Crystal record: Ba3SrHf2O8 (Amm2)

Ba3SrHf2O8 was modelled from Sr2ZrO4 (I4/mmm) by replacing 75% of the Sr by Ba in an ordered pattern, then replacing Zr by Hf.

Method
We optimised the atoms and lattice with plane-wave r2SCAN in VASP, keeping the symmetry. We then ran the hybrid HSE06@PBE (GPAW) on the result. For comparison we relaxed it with PBEsol (VASP).

Computing times, on virtual CPUs of a shared server
Method | k-points | One run
r2SCAN (VASP) | 4×4×4 | not given
r2SCAN (GPAW) | 4×4×4 | 11 min on 8 CPUs
PBEsol (VASP) | 4×4×4 | not given
rSCAN (GPAW) | 4×4×4 | 13 min on 8 CPUs
HSE06@PBE (GPAW) | 2×3×3 | 8 min on 4 CPUs
One run is the wall time to compute the 14-atom cell from scratch, at fixed geometry with those k-points, plus any analysis of its bands, orbitals and charges, which differs between methods.

The HSE06@PBE k-mesh misses a band edge, which was reached by a step of 0.26 eV along the r2SCAN bands. In r2SCAN, the valence edge lies off the points of symmetry and was only roughly located, which at times puts the hole mass 10% or more off.

Structure
The crystal is orthorhombic (Amm2). Its primitive cell in POSCAR format:
Ba3SrHf2O8
1.0
0 5.8481 0
0 0 -5.8478
-6.6523 0 2.9239
O Ba Sr Hf
8 3 1 2
Direct
0.5 0.6559 0.3119
0 0.1579 0.3158
0 0.8447 0.6894
0.5 0.339 0.678
0.2525 0.7541 0.004
0.7475 0.2499 0.004
0.2525 0.2499 0.004
0.7475 0.7541 0.004
0.5 0.8506 0.7012
0 0.3512 0.7023
0 0.6487 0.2974
0.5 0.1431 0.2862
0 0.0012 0.0025
0.5 0.4996 0.9991

Hf has 6 O at 2.07 to 2.14 Å.

Stability
At 0 K, the machine-learned potential MACE-MPA-0 finds it unstable, with imaginary vibration at the zone centre (down to 79i cm⁻¹).

Properties
Property | r2SCAN | HSE06@PBE | PBEsol
Band gap (eV) | 4.09 | 5.25 | 3.47
Formation energy (eV/atom) | −3.503 | n/a | −3.288
Volume per atom (Å³) | 16.25 | n/a | 15.97
Harmonic-mean electron mass (m_e) | 0.549 | n/a | n/a
Harmonic-mean hole mass (m_e) | 1.84 | n/a | 1.56

In r2SCAN the gap is indirect; the valence edge is mainly O p; the conduction edge is mainly Ba d and Sr d.